Relaxed structures: Co6Al5Ge

Superlattices of Co6Al5Ge and Ru6Al5Ge were built with (001) interfaces. Each has n planes of Co and then n of Ru, and n was varied. Indices refer to the conventional cell of the ordered crystal (Cmmm). Each stands free: its atoms and lattice relaxed, so the two kinds of layer share one in-plane lattice. The two pure crystals are given unstrained, in the same structure.

Co6Al5Ge (Cmmm), spin-polarized, relaxed in PBEsol (GPAW):
{"group": "Cmmm", "cell": {"a": 4.013, "b": 12.039, "c": 5.658}, "sites": [["Al", "2b", 0, 0.5, 0], ["Al", "4i", 0, 0.167, 0], ["Al", "4j", 0, 0.17, 0.5], ["Co", "4k", 0, 0, 0.2553], ["Co", "8n", 0, 0.3356, 0.2515], ["Ge", "2c", 0, 0.5, 0.5]]}
